Relaxed structures: Hf2Sn2S5Se3

In Hf2Sn2S5Se3, one S atom in 15 (site 4 of 5) was replaced by Cl, As or I. All runs used one cell of 36 atoms, in which the atoms and the lattice relaxed.

Hf2Sn2S5Se3 (P3m1), relaxed in r2SCAN+D3(BJ):
{"group": "P3m1", "cell": {"a": 3.695, "c": 24.135}, "sites": [["Hf", "1a", 0, 0, 0.004], ["Hf", "1a", 0, 0, 0.7534], ["S", "1b", "1/3", "2/3", 0.0612], ["S", "1b", "1/3", "2/3", 0.5608], ["S", "1b", "1/3", "2/3", 0.8106], ["S", "1c", "2/3", "1/3", 0.1857], ["S", "1c", "2/3", "1/3", 0.4406], ["Se", "1b", "1/3", "2/3", 0.3127], ["Se", "1c", "2/3", "1/3", 0.6869], ["Se", "1c", "2/3", "1/3", 0.9375], ["Sn", "1a", 0, 0, 0.246], ["Sn", "1a", 0, 0, 0.5008]]}

Hf2Sn2S5Se3 (P3m1), relaxed in rVV10:
{"group": "P3m1", "cell": {"a": 3.757, "c": 23.903}, "sites": [["Hf", "1a", 0, 0, 0.2468], ["Hf", "1a", 0, 0, 0.9955], ["S", "1b", "1/3", "2/3", 0.5617], ["S", "1b", "1/3", "2/3", 0.8159], ["S", "1c", "2/3", "1/3", 0.1889], ["S", "1c", "2/3", "1/3", 0.4373], ["S", "1c", "2/3", "1/3", 0.9376], ["Se", "1b", "1/3", "2/3", 0.0637], ["Se", "1b", "1/3", "2/3", 0.3151], ["Se", "1c", "2/3", "1/3", 0.6843], ["Sn", "1a", 0, 0, 0.4994], ["Sn", "1a", 0, 0, 0.7535]]}

Hf2Sn2S5Se3 (P3m1), relaxed in r2SCAN+D3(BJ)-ATM:
{"group": "P3m1", "cell": {"a": 3.699, "c": 24.318}, "sites": [["Hf", "1a", 0, 0, 0.2466], ["Hf", "1a", 0, 0, 0.9962], ["S", "1b", "1/3", "2/3", 0.5588], ["S", "1b", "1/3", "2/3", 0.8139], ["S", "1c", "2/3", "1/3", 0.1898], ["S", "1c", "2/3", "1/3", 0.4396], ["S", "1c", "2/3", "1/3", 0.9394], ["Se", "1b", "1/3", "2/3", 0.0621], ["Se", "1b", "1/3", "2/3", 0.3125], ["Se", "1c", "2/3", "1/3", 0.6879], ["Sn", "1a", 0, 0, 0.4992], ["Sn", "1a", 0, 0, 0.754]]}

Cl substituting for S (site 4 of 5) in Hf2Sn2S5Se3 (P3m1), 1 in 15, relaxed in r2SCAN+D3(BJ):
{"group": "P31m", "cell": {"a": 6.421, "c": 24.16}, "sites": [["Cl", "1a", 0, 0, 0.1822], ["Hf", "3c", 0, 0.3333, 0.0027], ["Hf", "3c", 0, 0.3333, 0.7531], ["S", "1a", 0, 0, 0.4416], ["S", "2b", "1/3", "2/3", 0.1849], ["S", "2b", "1/3", "2/3", 0.4412], ["S", "3c", 0, 0.6664, 0.0598], ["S", "3c", 0, 0.6666, 0.5613], ["S", "3c", 0, "2/3", 0.8102], ["Se", "1a", 0, 0, 0.687], ["Se", "1a", 0, 0, 0.9367], ["Se", "2b", "1/3", "2/3", 0.687], ["Se", "2b", "1/3", "2/3", 0.9367], ["Se", "3c", 0, 0.6789, 0.3137], ["Sn", "3c", 0, 0.3335, 0.5016], ["Sn", "3c", 0, 0.3515, 0.2485]]}

Cl substituting for S (site 4 of 5) in Hf2Sn2S5Se3 (P3m1), 1 in 15, relaxed in rVV10:
{"group": "P31m", "cell": {"a": 6.527, "c": 23.957}, "sites": [["Cl", "1a", 0, 0, 0.1802], ["Hf", "3c", 0, 0.3333, 0.0032], ["Hf", "3c", 0, 0.3333, 0.7529], ["S", "1a", 0, 0, 0.4395], ["S", "2b", "1/3", "2/3", 0.1834], ["S", "2b", "1/3", "2/3", 0.4387], ["S", "3c", 0, 0.6663, 0.0608], ["S", "3c", 0, 0.6666, 0.5631], ["S", "3c", 0, 0.6667, 0.8105], ["Se", "1a", 0, 0, 0.685], ["Se", "1a", 0, 0, 0.9354], ["Se", "2b", "1/3", "2/3", 0.685], ["Se", "2b", "1/3", "2/3", 0.9354], ["Se", "3c", 0, 0.6786, 0.3171], ["Sn", "3c", 0, 0.3337, 0.5013], ["Sn", "3c", 0, 0.3516, 0.2494]]}

Cl substituting for S (site 4 of 5) in Hf2Sn2S5Se3 (P3m1), 1 in 15, relaxed in r2SCAN+D3(BJ)-ATM:
{"group": "P31m", "cell": {"a": 6.427, "c": 24.347}, "sites": [["Cl", "1a", 0, 0, 0.1827], ["Hf", "3c", 0, 0.3333, 0.0027], ["Hf", "3c", 0, 0.3333, 0.7531], ["S", "1a", 0, 0, 0.4421], ["S", "2b", "1/3", "2/3", 0.1854], ["S", "2b", "1/3", "2/3", 0.4417], ["S", "3c", 0, 0.6665, 0.0593], ["S", "3c", 0, 0.6666, 0.5608], ["S", "3c", 0, "2/3", 0.8097], ["Se", "1a", 0, 0, 0.6875], ["Se", "1a", 0, 0, 0.9371], ["Se", "2b", "1/3", "2/3", 0.6875], ["Se", "2b", "1/3", "2/3", 0.9371], ["Se", "3c", 0, 0.679, 0.3133], ["Sn", "3c", 0, 0.3335, 0.5016], ["Sn", "3c", 0, 0.3517, 0.2486]]}

As substituting for S (site 4 of 5) in Hf2Sn2S5Se3 (P3m1), 1 in 15, spin-polarized, relaxed in r2SCAN+D3(BJ):
{"group": "P31m", "cell": {"a": 6.398, "c": 24.272}, "sites": [["As", "1a", 0, 0, 0.1785], ["Hf", "3c", 0, 0.3333, 0.7535], ["Hf", "3c", 0, 0.3333, 0.0024], ["S", "1a", 0, 0, 0.4423], ["S", "2b", "1/3", "2/3", 0.1858], ["S", "2b", "1/3", "2/3", 0.4425], ["S", "3c", 0, 0.6667, 0.8105], ["S", "3c", 0, 0.6668, 0.0594], ["S", "3c", 0, 0.667, 0.562], ["Se", "1a", 0, 0, 0.6875], ["Se", "1a", 0, 0, 0.9363], ["Se", "2b", "1/3", "2/3", 0.6875], ["Se", "2b", "1/3", "2/3", 0.9364], ["Se", "3c", 0, 0.6589, 0.3149], ["Sn", "3c", 0, 0.3312, 0.2455], ["Sn", "3c", 0, 0.3334, 0.5022]]}

As substituting for S (site 4 of 5) in Hf2Sn2S5Se3 (P3m1), 1 in 15, spin-polarized, relaxed in rVV10:
{"group": "P31m", "cell": {"a": 6.505, "c": 24.077}, "sites": [["As", "1a", 0, 0, 0.1769], ["Hf", "3c", 0, 0.3333, 0.7533], ["Hf", "3c", 0, 0.3333, 0.0026], ["S", "1a", 0, 0, 0.4402], ["S", "2b", "1/3", "2/3", 0.1842], ["S", "2b", "1/3", "2/3", 0.4406], ["S", "3c", 0, 0.6666, 0.8109], ["S", "3c", 0, 0.667, 0.0603], ["S", "3c", 0, 0.6672, 0.564], ["Se", "1a", 0, 0, 0.6856], ["Se", "1a", 0, 0, 0.9349], ["Se", "2b", "1/3", "2/3", 0.6856], ["Se", "2b", "1/3", "2/3", 0.935], ["Se", "3c", 0, 0.6574, 0.3184], ["Sn", "3c", 0, 0.3319, 0.2455], ["Sn", "3c", 0, 0.3334, 0.5023]]}

As substituting for S (site 4 of 5) in Hf2Sn2S5Se3 (P3m1), 1 in 15, spin-polarized, relaxed in r2SCAN+D3(BJ)-ATM:
{"group": "P31m", "cell": {"a": 6.404, "c": 24.457}, "sites": [["As", "1a", 0, 0, 0.1789], ["Hf", "3c", 0, 0.3333, 0.0023], ["Hf", "3c", 0, 0.3333, 0.7536], ["S", "1a", 0, 0, 0.4429], ["S", "2b", "1/3", "2/3", 0.1862], ["S", "2b", "1/3", "2/3", 0.4431], ["S", "3c", 0, 0.6667, 0.8101], ["S", "3c", 0, 0.6667, 0.0588], ["S", "3c", 0, 0.6669, 0.5617], ["Se", "1a", 0, 0, 0.6881], ["Se", "1a", 0, 0, 0.9367], ["Se", "2b", "1/3", "2/3", 0.688], ["Se", "2b", "1/3", "2/3", 0.9367], ["Se", "3c", 0, 0.6589, 0.3143], ["Sn", "3c", 0, 0.3311, 0.2453], ["Sn", "3c", 0, 0.3334, 0.5023]]}

I substituting for S (site 4 of 5) in Hf2Sn2S5Se3 (P3m1), 1 in 15, relaxed in r2SCAN+D3(BJ):
{"group": "P31m", "cell": {"a": 6.438, "c": 24.618}, "sites": [["Hf", "3c", 0, 0.3333, 0.9959], ["Hf", "3c", 0, 0.3333, 0.7513], ["I", "1a", 0, 0, 0.1731], ["S", "1a", 0, 0, 0.4459], ["S", "2b", "1/3", "2/3", 0.1939], ["S", "2b", "1/3", "2/3", 0.4458], ["S", "3c", 0, 0.6659, 0.0519], ["S", "3c", 0, 0.6666, 0.5633], ["S", "3c", 0, 0.6667, 0.8072], ["Se", "1a", 0, 0, 0.6866], ["Se", "1a", 0, 0, 0.9314], ["Se", "2b", "1/3", "2/3", 0.6866], ["Se", "2b", "1/3", "2/3", 0.9313], ["Se", "3c", 0, 0.6742, 0.3195], ["Sn", "3c", 0, 0.3334, 0.5048], ["Sn", "3c", 0, 0.3503, 0.2554]]}

I substituting for S (site 4 of 5) in Hf2Sn2S5Se3 (P3m1), 1 in 15, relaxed in rVV10:
{"group": "P31m", "cell": {"a": 6.543, "c": 24.441}, "sites": [["Hf", "3c", 0, 0.3333, 0.9959], ["Hf", "3c", 0, 0.3333, 0.751], ["I", "1a", 0, 0, 0.1714], ["S", "1a", 0, 0, 0.4439], ["S", "2b", "1/3", "2/3", 0.1928], ["S", "2b", "1/3", "2/3", 0.4436], ["S", "3c", 0, 0.6657, 0.0524], ["S", "3c", 0, 0.6665, 0.5652], ["S", "3c", 0, 0.6667, 0.8074], ["Se", "1a", 0, 0, 0.6847], ["Se", "1a", 0, 0, 0.9298], ["Se", "2b", "1/3", "2/3", 0.6847], ["Se", "2b", "1/3", "2/3", 0.9297], ["Se", "3c", 0, 0.6741, 0.3231], ["Sn", "3c", 0, 0.3334, 0.5047], ["Sn", "3c", 0, 0.3504, 0.2565]]}

I substituting for S (site 4 of 5) in Hf2Sn2S5Se3 (P3m1), 1 in 15, relaxed in r2SCAN+D3(BJ)-ATM:
{"group": "P31m", "cell": {"a": 6.445, "c": 24.815}, "sites": [["Hf", "3c", 0, 0.3333, 0.9957], ["Hf", "3c", 0, 0.3333, 0.7513], ["I", "1a", 0, 0, 0.1736], ["S", "1a", 0, 0, 0.4464], ["S", "2b", "1/3", "2/3", 0.1946], ["S", "2b", "1/3", "2/3", 0.4463], ["S", "3c", 0, 0.6661, 0.0512], ["S", "3c", 0, 0.6666, 0.5629], ["S", "3c", 0, 0.6667, 0.8067], ["Se", "1a", 0, 0, 0.6871], ["Se", "1a", 0, 0, 0.9317], ["Se", "2b", "1/3", "2/3", 0.6871], ["Se", "2b", "1/3", "2/3", 0.9316], ["Se", "3c", 0, 0.6742, 0.3192], ["Sn", "3c", 0, 0.3334, 0.5048], ["Sn", "3c", 0, 0.3503, 0.2555]]}
